Relaxed structures: RuRhPt2Al4

In RuRhPt2Al4, every Ru atom was replaced by Cu, Mo or Ag. Each began in the structure of RuRhPt2Al4, and the atoms and the lattice relaxed within its symmetry.

RuRhPt2Al4 (P4mm), relaxed in SOGGA11 (VASP):
{"group": "P4mm", "cell": {"a": 3.087, "c": 11.703}, "sites": [["Al", "1a", 0, 0, 0.2493], ["Al", "1a", 0, 0, 0.5053], ["Al", "1a", 0, 0, 0.7553], ["Al", "1a", 0, 0, 0.9908], ["Pt", "1b", 0.5, 0.5, 0.1272], ["Pt", "1b", 0.5, 0.5, 0.3743], ["Rh", "1b", 0.5, 0.5, 0.6223], ["Ru", "1b", 0.5, 0.5, 0.8756]]}

RuRhPt2Al4 (P4mm), relaxed in r2SCAN+SOC (our DFT code):
{"group": "P4mm", "cell": {"a": 3.07, "c": 11.672}, "sites": [["Al", "1a", 0, 0, 0.2494], ["Al", "1a", 0, 0, 0.5057], ["Al", "1a", 0, 0, 0.7549], ["Al", "1a", 0, 0, 0.9903], ["Pt", "1b", 0.5, 0.5, 0.1269], ["Pt", "1b", 0.5, 0.5, 0.3747], ["Rh", "1b", 0.5, 0.5, 0.623], ["Ru", "1b", 0.5, 0.5, 0.8752]]}

RuRhPt2Al4 (P4mm), relaxed in HSE06 (our DFT code):
{"group": "P4mm", "cell": {"a": 3.065, "c": 11.652}, "sites": [["Al", "1a", 0, 0, 0.2497], ["Al", "1a", 0, 0, 0.5055], ["Al", "1a", 0, 0, 0.7559], ["Al", "1a", 0, 0, 0.9893], ["Pt", "1b", 0.5, 0.5, 0.1271], ["Pt", "1b", 0.5, 0.5, 0.3746], ["Rh", "1b", 0.5, 0.5, 0.6228], ["Ru", "1b", 0.5, 0.5, 0.8751]]}

CuRhPt2Al4 (P4mm), relaxed in PBEsol (our DFT code):
{"group": "P4mm", "cell": {"a": 3.07, "c": 11.637}, "sites": [["Al", "1a", 0, 0, 0.2498], ["Al", "1a", 0, 0, 0.5075], ["Al", "1a", 0, 0, 0.7504], ["Al", "1a", 0, 0, 0.9936], ["Cu", "1b", 0.5, 0.5, 0.871], ["Pt", "1b", 0.5, 0.5, 0.1217], ["Pt", "1b", 0.5, 0.5, 0.377], ["Rh", "1b", 0.5, 0.5, 0.629]]}

CuRhPt2Al4 (P4mm), relaxed in SOGGA11 (VASP):
{"group": "P4mm", "cell": {"a": 3.105, "c": 11.725}, "sites": [["Al", "1a", 0, 0, 0.2507], ["Al", "1a", 0, 0, 0.5048], ["Al", "1a", 0, 0, 0.7466], ["Al", "1a", 0, 0, 0.999], ["Cu", "1b", 0.5, 0.5, 0.8719], ["Pt", "1b", 0.5, 0.5, 0.1238], ["Pt", "1b", 0.5, 0.5, 0.3762], ["Rh", "1b", 0.5, 0.5, 0.6269]]}

CuRhPt2Al4 (P4mm), relaxed in r2SCAN+SOC (our DFT code):
{"group": "P4mm", "cell": {"a": 3.07, "c": 11.677}, "sites": [["Al", "1a", 0, 0, 0.2498], ["Al", "1a", 0, 0, 0.5071], ["Al", "1a", 0, 0, 0.7504], ["Al", "1a", 0, 0, 0.994], ["Cu", "1b", 0.5, 0.5, 0.8711], ["Pt", "1b", 0.5, 0.5, 0.1219], ["Pt", "1b", 0.5, 0.5, 0.3768], ["Rh", "1b", 0.5, 0.5, 0.6289]]}

CuRhPt2Al4 (P4mm), relaxed in HSE06 (our DFT code):
{"group": "P4mm", "cell": {"a": 3.076, "c": 11.685}, "sites": [["Al", "1a", 0, 0, 0.2508], ["Al", "1a", 0, 0, 0.5068], ["Al", "1a", 0, 0, 0.7478], ["Al", "1a", 0, 0, 0.996], ["Cu", "1b", 0.5, 0.5, 0.8706], ["Pt", "1b", 0.5, 0.5, 0.1229], ["Pt", "1b", 0.5, 0.5, 0.377], ["Rh", "1b", 0.5, 0.5, 0.6281]]}

MoRhPt2Al4 (P4mm), unstable to distortion according to a learned potential, relaxed in PBEsol (our DFT code):
{"group": "P4mm", "cell": {"a": 3.068, "c": 12.014}, "sites": [["Al", "1a", 0, 0, 0.0036], ["Al", "1a", 0, 0, 0.2531], ["Al", "1a", 0, 0, 0.503], ["Al", "1a", 0, 0, 0.741], ["Mo", "1b", 0.5, 0.5, 0.8737], ["Pt", "1b", 0.5, 0.5, 0.1322], ["Pt", "1b", 0.5, 0.5, 0.3755], ["Rh", "1b", 0.5, 0.5, 0.618]]}

MoRhPt2Al4 (P4mm), unstable to distortion according to a learned potential, relaxed in SOGGA11 (VASP):
{"group": "P4mm", "cell": {"a": 3.085, "c": 12.09}, "sites": [["Al", "1a", 0, 0, 0.0046], ["Al", "1a", 0, 0, 0.253], ["Al", "1a", 0, 0, 0.5021], ["Al", "1a", 0, 0, 0.7412], ["Mo", "1b", 0.5, 0.5, 0.8743], ["Pt", "1b", 0.5, 0.5, 0.1327], ["Pt", "1b", 0.5, 0.5, 0.3749], ["Rh", "1b", 0.5, 0.5, 0.6172]]}

MoRhPt2Al4 (P4mm), unstable to distortion according to a learned potential, relaxed in r2SCAN+SOC (our DFT code):
{"group": "P4mm", "cell": {"a": 3.067, "c": 12.094}, "sites": [["Al", "1a", 0, 0, 0.0056], ["Al", "1a", 0, 0, 0.2535], ["Al", "1a", 0, 0, 0.5022], ["Al", "1a", 0, 0, 0.7394], ["Mo", "1b", 0.5, 0.5, 0.8738], ["Pt", "1b", 0.5, 0.5, 0.1329], ["Pt", "1b", 0.5, 0.5, 0.3753], ["Rh", "1b", 0.5, 0.5, 0.6173]]}

MoRhPt2Al4 (P4mm), unstable to distortion according to a learned potential, relaxed in HSE06 (our DFT code):
{"group": "P4mm", "cell": {"a": 3.052, "c": 12.155}, "sites": [["Al", "1a", 0, 0, 0.0065], ["Al", "1a", 0, 0, 0.2538], ["Al", "1a", 0, 0, 0.5018], ["Al", "1a", 0, 0, 0.7387], ["Mo", "1b", 0.5, 0.5, 0.8734], ["Pt", "1b", 0.5, 0.5, 0.1336], ["Pt", "1b", 0.5, 0.5, 0.3757], ["Rh", "1b", 0.5, 0.5, 0.6166]]}

AgRhPt2Al4 (P4mm), relaxed in PBEsol (our DFT code):
{"group": "P4mm", "cell": {"a": 3.094, "c": 12.052}, "sites": [["Ag", "1b", 0.5, 0.5, 0.8696], ["Al", "1a", 0, 0, 0.0108], ["Al", "1a", 0, 0, 0.2556], ["Al", "1a", 0, 0, 0.5016], ["Al", "1a", 0, 0, 0.7325], ["Pt", "1b", 0.5, 0.5, 0.1329], ["Pt", "1b", 0.5, 0.5, 0.3776], ["Rh", "1b", 0.5, 0.5, 0.6195]]}

AgRhPt2Al4 (P4mm), relaxed in SOGGA11 (VASP):
{"group": "P4mm", "cell": {"a": 3.117, "c": 12.247}, "sites": [["Ag", "1b", 0.5, 0.5, 0.8695], ["Al", "1a", 0, 0, 0.0175], ["Al", "1a", 0, 0, 0.2573], ["Al", "1a", 0, 0, 0.4986], ["Al", "1a", 0, 0, 0.727], ["Pt", "1b", 0.5, 0.5, 0.1357], ["Pt", "1b", 0.5, 0.5, 0.3772], ["Rh", "1b", 0.5, 0.5, 0.6171]]}

AgRhPt2Al4 (P4mm), relaxed in r2SCAN+SOC (our DFT code):
{"group": "P4mm", "cell": {"a": 3.097, "c": 12.106}, "sites": [["Ag", "1b", 0.5, 0.5, 0.8697], ["Al", "1a", 0, 0, 0.0124], ["Al", "1a", 0, 0, 0.2558], ["Al", "1a", 0, 0, 0.5008], ["Al", "1a", 0, 0, 0.7315], ["Pt", "1b", 0.5, 0.5, 0.1334], ["Pt", "1b", 0.5, 0.5, 0.3774], ["Rh", "1b", 0.5, 0.5, 0.619]]}

AgRhPt2Al4 (P4mm), relaxed in HSE06 (our DFT code):
{"group": "P4mm", "cell": {"a": 3.094, "c": 12.155}, "sites": [["Ag", "1b", 0.5, 0.5, 0.8686], ["Al", "1a", 0, 0, 0.0135], ["Al", "1a", 0, 0, 0.2569], ["Al", "1a", 0, 0, 0.5008], ["Al", "1a", 0, 0, 0.7289], ["Pt", "1b", 0.5, 0.5, 0.1348], ["Pt", "1b", 0.5, 0.5, 0.378], ["Rh", "1b", 0.5, 0.5, 0.6184]]}
